Relaxed structures: MgSnN2

Superlattices of MgSnN2 and MgSiN2 were built with (100) interfaces. Each has n planes of Sn and then n of Si, and n was varied. Indices refer to the conventional cell of the ordered crystal (Cm). On the cubic axes of the simpler crystal in which Mg and Sn aren't told apart, (100) is of the type {111}. Each stands free: its atoms and lattice relaxed, so the two kinds of layer share one in-plane lattice. The two pure crystals are given unstrained, in the same structure.

MgSnN2 (Cm), relaxed in HSE06 (VASP):
{"group": "Cm", "cell": {"a": 11.257, "b": 3.392, "c": 5.912, "beta": 100.12}, "sites": [["Mg", "2a", 0.2529, 0, 0.757], ["Mg", "2a", 0.4966, 0.5, 0.996], ["N", "2a", 0.1838, 0.5, 0.5631], ["N", "2a", 0.1884, 0, 0.07], ["N", "2a", 0.4343, 0.5, 0.3199], ["N", "2a", 0.4376, 0, 0.8183], ["Sn", "2a", 0.2442, 0.5, 0.2545], ["Sn", "2a", 0.4989, 0, 0.5211]]}

MgSnN2 (Cm), relaxed in SCAN (VASP):
{"group": "Cm", "cell": {"a": 11.273, "b": 3.398, "c": 5.915, "beta": 100.11}, "sites": [["Mg", "2a", 0.2526, 0, 0.7571], ["Mg", "2a", 0.4966, 0.5, 0.9958], ["N", "2a", 0.1848, 0.5, 0.5658], ["N", "2a", 0.1874, 0, 0.0675], ["N", "2a", 0.435, 0.5, 0.3175], ["N", "2a", 0.4368, 0, 0.8199], ["Sn", "2a", 0.2444, 0.5, 0.2545], ["Sn", "2a", 0.4989, 0, 0.5219]]}

Mg2SnSiN4 (Cm), 1 + 1 superlattice, relaxed in PBEsol (VASP):
{"group": "Cm", "cell": {"a": 10.768, "b": 3.215, "c": 5.787, "beta": 99.57}, "sites": [["Mg", "2a", 0.2469, 0, 0.753], ["Mg", "2a", 0.4973, 0.5, 0.9856], ["N", "2a", 0.1629, 0.5, 0.5647], ["N", "2a", 0.1929, 0, 0.0724], ["N", "2a", 0.4384, 0, 0.7747], ["N", "2a", 0.4489, 0.5, 0.3516], ["Si", "2a", 0.4997, 0, 0.5227], ["Sn", "2a", 0.2495, 0.5, 0.2752]]}

Mg2SnSiN4 (Cm), 1 + 1 superlattice, relaxed in r2SCAN (VASP):
{"group": "Cm", "cell": {"a": 10.755, "b": 3.216, "c": 5.778, "beta": 99.55}, "sites": [["Mg", "2a", 0.2469, 0, 0.7528], ["Mg", "2a", 0.4974, 0.5, 0.9851], ["N", "2a", 0.1628, 0.5, 0.5648], ["N", "2a", 0.1928, 0, 0.072], ["N", "2a", 0.4385, 0, 0.7748], ["N", "2a", 0.4488, 0.5, 0.3523], ["Si", "2a", 0.0001, 0.5, 0.5239], ["Sn", "2a", 0.2493, 0.5, 0.2743]]}

Mg2SnSiN4 (Cm), 1 + 1 superlattice, relaxed in SCAN (VASP):
{"group": "Cm", "cell": {"a": 10.737, "b": 3.212, "c": 5.773, "beta": 99.5}, "sites": [["Mg", "2a", 0.247, 0, 0.7524], ["Mg", "2a", 0.4971, 0.5, 0.9854], ["N", "2a", 0.163, 0.5, 0.565], ["N", "2a", 0.1924, 0, 0.071], ["N", "2a", 0.4387, 0, 0.7754], ["N", "2a", 0.449, 0.5, 0.3525], ["Si", "2a", 0.0003, 0.5, 0.5245], ["Sn", "2a", 0.2491, 0.5, 0.2737]]}

Mg2SnSiN4 (Pm), 2 + 2 superlattice, relaxed in PBEsol (VASP):
{"group": "Pm", "cell": {"a": 5.792, "b": 3.2, "c": 10.76, "beta": 99.13}, "sites": [["Mg", "1a", 0.0101, 0, 0.9921], ["Mg", "1a", 0.751, 0, 0.2597], ["Mg", "1b", 0.7579, 0.5, 0.7402], ["Mg", "1b", 0.9915, 0.5, 0.5067], ["N", "1a", 0.0636, 0, 0.1928], ["N", "1a", 0.317, 0, 0.9072], ["N", "1a", 0.5245, 0, 0.6713], ["N", "1a", 0.7733, 0, 0.4551], ["N", "1b", 0.1142, 0.5, 0.6997], ["N", "1b", 0.3447, 0.5, 0.453], ["N", "1b", 0.563, 0.5, 0.1788], ["N", "1b", 0.8278, 0.5, 0.9281], ["Si", "1a", 0.2643, 0, 0.7389], ["Si", "1a", 0.5107, 0, 0.5082], ["Sn", "1b", 0.2639, 0.5, 0.2548], ["Sn", "1b", 0.5223, 0.5, 0.9864]]}

Mg2SnSiN4 (Pm), 2 + 2 superlattice, relaxed in r2SCAN (VASP):
{"group": "Pm", "cell": {"a": 5.78, "b": 3.2, "c": 10.752, "beta": 99.16}, "sites": [["Mg", "1a", 0.0101, 0, 0.9916], ["Mg", "1a", 0.7503, 0, 0.2596], ["Mg", "1b", 0.7585, 0.5, 0.7407], ["Mg", "1b", 0.9908, 0.5, 0.5069], ["N", "1a", 0.0627, 0, 0.1925], ["N", "1a", 0.3179, 0, 0.9069], ["N", "1a", 0.5249, 0, 0.6713], ["N", "1a", 0.7729, 0, 0.4552], ["N", "1b", 0.1145, 0.5, 0.6994], ["N", "1b", 0.3447, 0.5, 0.453], ["N", "1b", 0.5624, 0.5, 0.1791], ["N", "1b", 0.8286, 0.5, 0.9282], ["Si", "1a", 0.2648, 0, 0.7389], ["Si", "1a", 0.5113, 0, 0.5085], ["Sn", "1b", 0.2625, 0.5, 0.2548], ["Sn", "1b", 0.5228, 0.5, 0.9865]]}

Mg2SnSiN4 (Pm), 2 + 2 superlattice, relaxed in SCAN (VASP):
{"group": "Pm", "cell": {"a": 5.772, "b": 3.196, "c": 10.74, "beta": 99.17}, "sites": [["Mg", "1a", 0.0107, 0, 0.9915], ["Mg", "1a", 0.7497, 0, 0.26], ["Mg", "1b", 0.7589, 0.5, 0.741], ["Mg", "1b", 0.9908, 0.5, 0.5069], ["N", "1a", 0.061, 0, 0.1921], ["N", "1a", 0.318, 0, 0.9067], ["N", "1a", 0.5255, 0, 0.6713], ["N", "1a", 0.773, 0, 0.4553], ["N", "1b", 0.1147, 0.5, 0.6994], ["N", "1b", 0.3444, 0.5, 0.4529], ["N", "1b", 0.5623, 0.5, 0.1794], ["N", "1b", 0.8296, 0.5, 0.9284], ["Si", "1a", 0.2651, 0, 0.7386], ["Si", "1a", 0.5114, 0, 0.5085], ["Sn", "1b", 0.2613, 0.5, 0.2543], ["Sn", "1b", 0.5234, 0.5, 0.9867]]}

MgSiN2 (Cm), relaxed in HSE06 (VASP):
{"group": "Cm", "cell": {"a": 10.107, "b": 3.01, "c": 5.619, "beta": 98.31}, "sites": [["Mg", "2a", 0.0006, 0, 0.0075], ["Mg", "2a", 0.2461, 0, 0.7495], ["N", "2a", 0.1655, 0.5, 0.5187], ["N", "2a", 0.2091, 0, 0.1085], ["N", "2a", 0.4259, 0.5, 0.3482], ["N", "2a", 0.4474, 0, 0.7855], ["Si", "2a", 0.2477, 0.5, 0.2686], ["Si", "2a", 0.4941, 0, 0.5133]]}

MgSiN2 (Cm), relaxed in SCAN (VASP):
{"group": "Cm", "cell": {"a": 10.108, "b": 3.013, "c": 5.609, "beta": 98.35}, "sites": [["Mg", "2a", 0.0005, 0, 0.0076], ["Mg", "2a", 0.2463, 0, 0.7495], ["N", "2a", 0.1659, 0.5, 0.5195], ["N", "2a", 0.2086, 0, 0.1078], ["N", "2a", 0.426, 0.5, 0.3475], ["N", "2a", 0.4473, 0, 0.786], ["Si", "2a", 0.2475, 0.5, 0.2681], ["Si", "2a", 0.4944, 0, 0.5139]]}
